Crystal record: MoCoFe2 (P4/mmm)

This crystal was derived from MnCoNi2 (P4/mmm) by replacing Mn by Mo, then replacing Ni by Fe.

How was it computed?
PBEsol: plane-wave DFT (GPAW), gave the structure
MACE-MPA-0: machine-learned potential, relaxed for itself

Computing times, on virtual CPUs of a shared AMD EPYC server
Method | k-points | One run
PBEsol (GPAW) | 11×11×10 | 3.5 min on 6 CPUs
r2SCAN (VASP) | 11×11×10 | not given
RPA@PBEsol (VASP) | n/a | not given
MACE-MPA-0 | n/a | under 1 s on 1 CPU
PBEsol+DMFT (w2dynamics) | 16×16×16 | not given
One run is the wall time to compute the 4-atom cell from scratch, at fixed geometry with those k-points, plus any analysis of its bands, orbitals and charges, which differs between methods. The RPA's time for a cell covers about twenty starts of its program, on the primitive cell and several k-meshes, which count as one run. DMFT's k-points and times are for primitive cells, which can have fewer atoms, and one run covers its bands and all the iterations of its loop.

The Fermi velocity is from interpolated bands, which at times puts it 10 to 20% too low. The density of states is a broadened average over interpolated bands, and can be 20% or more from the value at the Fermi level itself. Bulk MoCoFe2 was computed with parallel spins. At its relaxed geometry under PBEsol, the lower of two antiparallel starts ends within 15 meV per magnetic atom, so the true order is left open.

Where are the atoms?
{"space_group": "P4/mmm (No. 123)", "abc_angstrom": [3.562, 3.562, 3.554], "angles": [90, 90, 90], "sites": [["Mo", "1a", 0, 0, 0], ["Co", "1c", 0.5, 0.5, 0], ["Fe", "2e", 0, 0.5, 0.5]]}

What is known of its stability?
At 0 K, MACE-MPA-0 finds no imaginary vibration in a supercell of 64 atoms. The RPA's numerical error is about 5 meV per atom in a crystal with a clear gap and 15 in one without (40 in a magnetic metal), or at times three times that, so it doesn't resolve smaller differences. Its formation energies count from magnetic elements whose own energies can be 0.1 to 0.2 eV per atom off. In RPA@PBEsol (VASP), at the PBEsol geometry and so with some strain energy, this crystal's formation energy from the elements is 0.131 eV/atom.

What does the calculation predict?
Property | Method and value
Formation energy (eV/atom) | PBEsol gives −0.014, MACE-MPA-0 gives 0.067
Spin moment per atom (μB) | PBEsol gives 0.24
Volume per atom (Å³) | PBEsol gives 11.27, MACE-MPA-0 gives 11.70
Bulk modulus (GPa) | MACE-MPA-0 gives 160
Density of states at E_F (states/eV per atom) | PBEsol gives 1.02
Mean Fermi velocity (10⁵ m/s) | PBEsol gives 2.9

It has no band gap in PBEsol, and the states at the Fermi level are mainly Fe d and Co d. The force field EAM has no result, as it relaxes the crystal to another structure. Dynamical mean-field theory (PBEsol+DMFT in w2dynamics; U = 7.3 eV and J = 0.88 eV on Co d; U = 6.6 eV and J = 0.82 eV on Fe d; U = 3.2 eV and J = 0.53 eV on Mo d) describes the paramagnet at 600 K. Such results depend on U and J. The paramagnet is a Fermi liquid. It has a mass enhancement of 1.7 and no large unscreened d moment.